Relaxed structures: NbW2AlN4

Films of NbW2AlN4 with (11-20) faces were cut to different thicknesses. Each has the bulk's composition, and bare surfaces. Indices refer to the conventional cell of the ordered crystal (P3m1). The in-plane lattice was held at the bulk's, and all atoms relaxed.

NbW2AlN4 (P3m1), relaxed in PBEsol:
{"group": "P3m1", "cell": {"a": 3.004, "c": 11.882}, "sites": [["Al", "1a", 0, 0, 0.9382], ["N", "1a", 0, 0, 0.2574], ["N", "1a", 0, 0, 0.778], ["N", "1c", "2/3", "1/3", 0.5198], ["N", "1c", "2/3", "1/3", 0.9896], ["Nb", "1a", 0, 0, 0.4225], ["W", "1c", "2/3", "1/3", 0.1628], ["W", "1c", "2/3", "1/3", 0.6816]]}

The (11-20) surface of NbW2AlN4 (P3m1), 4.5 Å film, relaxed in r2SCAN:
24
Lattice="11.9036 0 0 0 5.2258 0 0 0 16.0027" pbc="T T F"
N 9.04 2.611 6.204
N 5.731 4.151 6.344
N 11.817 4.389 6.428
N 2.635 2.54 6.485
Nb 7.065 2.677 6.616
Al 0.835 2.821 6.619
W 3.878 4.101 6.805
W 9.905 4.308 6.772
Al 0.627 0.042 8.001
N 2.531 0.003 8.001
N 8.727 0.312 8.001
N 5.883 1.708 8.001
N 0.014 1.808 8.001
W 3.734 1.779 8.001
W 9.83 2.12 8.001
Nb 6.706 4.966 8.001
W 3.878 4.101 9.198
W 9.905 4.308 9.231
Nb 7.065 2.677 9.386
Al 0.835 2.821 9.384
N 2.635 2.54 9.518
N 11.817 4.389 9.574
N 5.731 4.151 9.659
N 9.04 2.611 9.798

The (11-20) surface of NbW2AlN4 (P3m1), 4.5 Å film, relaxed in PBEsol:
24
Lattice="11.8829 0 0 0 5.2033 0 0 0 16.0027" pbc="T T F"
N 9.021 2.589 6.22
N 5.741 4.131 6.351
N 11.768 4.374 6.416
N 2.654 2.521 6.495
Nb 7.062 2.662 6.618
Al 0.841 2.815 6.611
W 3.885 4.078 6.807
W 9.864 4.307 6.777
Al 0.601 0.038 8.001
N 8.679 0.34 8.001
W 3.744 1.744 8.001
N 5.87 1.72 8.001
N 0.015 1.812 8.001
W 9.829 2.074 8.001
Nb 6.681 4.974 8.001
N 2.534 5.193 8.001
W 3.885 4.078 9.196
W 9.864 4.307 9.225
Nb 7.062 2.662 9.384
Al 0.841 2.815 9.392
N 2.654 2.521 9.508
N 11.768 4.374 9.587
N 5.741 4.131 9.652
N 9.021 2.589 9.783

The (11-20) surface of NbW2AlN4 (P3m1), 6.0 Å film, relaxed in r2SCAN:
32
Lattice="11.9036 0 0 0 5.2258 0 0 0 17.5041" pbc="T T F"
N 5.638 4.264 6.124
N 8.95 2.739 6.388
N 2.728 2.573 6.465
Nb 6.947 2.843 6.49
N 11.859 4.326 6.492
Al 0.941 2.806 6.643
W 3.898 4.04 6.857
W 9.976 4.291 6.871
N 5.874 1.655 7.664
N 0.146 1.799 7.923
Al 0.681 0.042 7.958
N 8.659 0.201 7.979
Nb 6.593 5.012 8.024
N 2.624 5.198 7.976
W 3.86 1.646 8.057
W 9.903 1.856 8.089
W 3.86 4.259 9.447
W 9.903 4.469 9.415
Nb 6.593 2.399 9.48
N 2.624 2.585 9.528
Al 0.681 2.655 9.546
N 8.659 2.813 9.525
N 0.146 4.412 9.581
N 5.874 4.268 9.84
W 3.898 1.427 10.647
W 9.976 1.679 10.633
Al 0.941 0.193 10.861
Nb 6.947 0.23 11.014
N 11.859 1.713 11.012
N 2.728 5.186 11.039
N 8.95 0.126 11.116
N 5.638 1.651 11.38

The (11-20) surface of NbW2AlN4 (P3m1), 6.0 Å film, relaxed in PBEsol:
32
Lattice="11.8829 0 0 0 5.2033 0 0 0 17.5041" pbc="T T F"
N 5.683 4.226 6.153
N 8.952 2.719 6.379
N 2.741 2.566 6.486
Nb 6.96 2.792 6.517
N 11.813 4.326 6.479
Al 0.944 2.815 6.649
W 3.925 4.037 6.873
W 9.937 4.296 6.869
N 5.847 1.642 7.668
N 0.107 1.803 7.913
Al 0.661 0.046 7.962
N 8.628 0.218 7.969
W 3.847 1.615 8.035
Nb 6.595 4.99 8.037
N 2.611 5.148 7.986
W 9.87 1.855 8.082
W 9.87 4.456 9.422
Nb 6.595 2.389 9.467
N 2.611 2.546 9.518
Al 0.661 2.648 9.542
N 8.628 2.82 9.535
W 3.847 4.216 9.469
N 0.107 4.405 9.591
N 5.847 4.244 9.836
W 3.925 1.436 10.631
W 9.937 1.694 10.635
Al 0.944 0.213 10.855
Nb 6.96 0.191 10.987
N 11.813 1.724 11.025
N 2.741 5.168 11.018
N 8.952 0.118 11.125
N 5.683 1.624 11.351

The (11-20) surface of NbW2AlN4 (P3m1), 7.5 Å film, relaxed in r2SCAN:
40
Lattice="11.9036 0 0 0 5.2258 0 0 0 19.0054" pbc="T T F"
N 5.601 4.254 6.021
N 8.888 2.612 6.418
N 2.71 2.597 6.49
Nb 6.899 2.779 6.469
N 11.857 4.286 6.484
Al 0.909 2.758 6.636
W 3.874 4.093 6.813
W 9.982 4.166 6.87
Nb 6.697 5.129 7.67
N 5.831 1.732 7.813
Al 0.74 0.005 7.946
N 2.687 0.059 7.938
N 0.135 1.738 7.927
N 8.714 0.033 8.011
W 3.826 1.792 8.09
W 9.896 1.802 8.085
Al 0.69 2.614 9.503
N 8.622 2.555 9.503
N 2.651 2.659 9.503
Nb 6.624 2.703 9.503
N 0.205 4.389 9.503
W 3.945 4.42 9.503
W 9.943 4.366 9.503
N 6.069 4.626 9.503
W 3.826 1.792 10.915
W 9.896 1.802 10.92
N 8.714 0.033 10.995
Al 0.74 0.005 11.06
N 2.687 0.059 11.067
N 0.135 1.738 11.078
N 5.831 1.732 11.192
Nb 6.697 5.129 11.335
W 9.982 4.166 12.135
W 3.874 4.093 12.192
Al 0.909 2.758 12.37
N 2.71 2.597 12.515
Nb 6.899 2.779 12.537
N 11.857 4.286 12.522
N 8.888 2.612 12.587
N 5.601 4.254 12.985

The (11-20) surface of NbW2AlN4 (P3m1), 7.5 Å film, relaxed in PBEsol:
40
Lattice="11.8829 0 0 0 5.2033 0 0 0 19.0054" pbc="T T F"
N 5.647 4.202 6.099
N 8.929 2.588 6.364
N 2.716 2.587 6.509
Nb 6.954 2.735 6.518
N 11.801 4.28 6.467
Al 0.9 2.756 6.625
W 3.876 4.091 6.823
W 9.928 4.187 6.85
Nb 6.659 5.136 7.705
Al 0.721 0.004 7.939
N 0.102 1.736 7.914
N 5.806 1.781 7.871
N 2.672 0.045 7.95
N 8.687 0.033 8.043
W 9.865 1.787 8.045
W 3.818 1.773 8.081
N 8.697 2.531 9.503
Al 0.665 2.598 9.503
N 2.633 2.626 9.503
Nb 6.723 2.67 9.503
W 9.923 4.347 9.503
N 0.168 4.38 9.503
W 3.905 4.381 9.503
N 5.992 4.556 9.503
W 3.818 1.773 10.925
N 8.687 0.033 10.962
W 9.865 1.787 10.96
Al 0.721 0.004 11.066
N 2.672 0.045 11.055
N 0.102 1.736 11.091
N 5.806 1.781 11.135
Nb 6.659 5.136 11.301
W 3.876 4.091 12.183
W 9.928 4.187 12.155
Al 0.9 2.756 12.38
N 2.716 2.587 12.496
Nb 6.954 2.735 12.488
N 11.801 4.28 12.538
N 8.929 2.588 12.642
N 5.647 4.202 12.906
